Relaxed structures: Ba3Al3SiGe2

Films of Ba3Al3SiGe2 with (10-10) faces were cut to different thicknesses. Each has the bulk's composition, and bare surfaces. Indices refer to the conventional cell of the ordered crystal (R32). On the hexagonal axes of the simpler crystal in which Si and Ge aren't told apart, (10-10) is of the type {11-20}. The in-plane lattice was held at the bulk's, and all atoms relaxed.

Ba3Al3SiGe2 (R32), relaxed in PBE (GPAW):
{"group": "R32", "cell": {"a": 7.568, "c": 15.539}, "sites": [["Al", "9d", 0, 0.3291, 0], ["Ba", "9e", 0, 0.6667, 0.5], ["Ge", "6c", 0, 0, 0.3335], ["Si", "3a", 0, 0, 0]]}

The (10-10) surface of Ba3Al3SiGe2 (R32), 4.4 Å film, relaxed in PBE (GPAW):
18
Lattice="7.5675 0 0 0 15.5392 0 0 0 15.2394" pbc="T T F"
Ba 3.55 5.112 5.652
Al 6.696 3.742 6.62
Al 6.621 6.579 6.602
Ba 3.523 9.963 6.644
Ge 1.156 12.94 6.644
Al 6.297 13.249 6.58
Ba 3.489 0.087 6.653
Si 1.388 2.801 6.934
Ge 1.335 7.545 6.929
Ge 5.118 2.814 8.31
Si 5.171 7.558 8.306
Ba 7.307 0.396 8.596
Al 2.837 3.78 8.637
Al 2.912 6.617 8.62
Ba 7.273 10.273 8.586
Ge 4.94 12.959 8.596
Al 2.513 12.649 8.659
Ba 7.334 5.247 9.588

The (10-10) surface of Ba3Al3SiGe2 (R32), 6.6 Å film, relaxed in PBE (GPAW):
27
Lattice="7.5675 0 0 0 15.5392 0 0 0 17.424" pbc="T T F"
Ba 3.598 0.04 6.297
Ba 3.596 5.165 6.323
Ba 3.615 10.334 6.302
Ge 1.348 7.766 6.426
Ge 1.381 12.948 6.379
Si 1.366 2.595 6.521
Al 6.501 2.597 6.643
Al 6.478 12.966 6.619
Al 6.441 7.747 6.688
Ba 7.557 0 8.712
Al 2.402 2.588 8.742
Ge 5.002 2.589 8.725
Ba 7.55 5.174 8.732
Al 2.42 7.77 8.712
Si 4.976 7.77 8.712
Ba 7.55 10.365 8.692
Al 2.402 12.951 8.682
Ge 5.002 12.95 8.699
Al 6.441 7.792 10.736
Al 6.478 2.573 10.805
Al 6.501 12.942 10.781
Si 1.366 12.944 10.903
Ge 1.381 2.592 11.044
Ge 1.348 7.773 10.998
Ba 3.615 5.205 11.122
Ba 3.596 10.374 11.101
Ba 3.598 15.499 11.127

The (10-10) surface of Ba3Al3SiGe2 (R32), 8.7 Å film, relaxed in PBE (GPAW):
36
Lattice="7.5675 0 0 0 15.5392 0 0 0 19.6085" pbc="T T F"
Ba 3.611 0.027 6.211
Ba 3.614 5.163 6.216
Ba 3.629 10.35 6.223
Al 6.426 2.6 6.428
Al 6.36 7.764 6.483
Ge 1.341 12.947 6.533
Al 6.396 12.949 6.452
Si 1.319 2.592 6.606
Ge 1.311 7.769 6.566
Ge 5.073 2.587 8.634
Ba 7.548 0.006 8.658
Al 2.532 2.593 8.716
Ba 7.545 5.182 8.662
Al 2.572 7.763 8.72
Si 5.069 7.767 8.668
Ba 7.544 10.353 8.667
Al 2.514 12.954 8.738
Ge 5.058 12.954 8.657
Al 6.316 2.587 10.892
Al 6.298 7.765 10.871
Ba 3.76 10.366 10.941
Si 1.285 12.952 10.94
Al 6.356 12.956 10.888
Ba 3.761 15.537 10.947
Ge 1.289 2.593 10.975
Ba 3.764 5.174 10.951
Ge 1.274 7.765 10.952
Si 5.103 2.588 13.002
Ge 5.094 12.95 13.042
Ge 5.125 7.772 13.075
Al 2.576 12.955 13.125
Al 2.643 2.58 13.181
Al 2.612 7.769 13.156
Ba 7.398 0.017 13.392
Ba 7.394 5.153 13.397
Ba 7.412 10.369 13.385
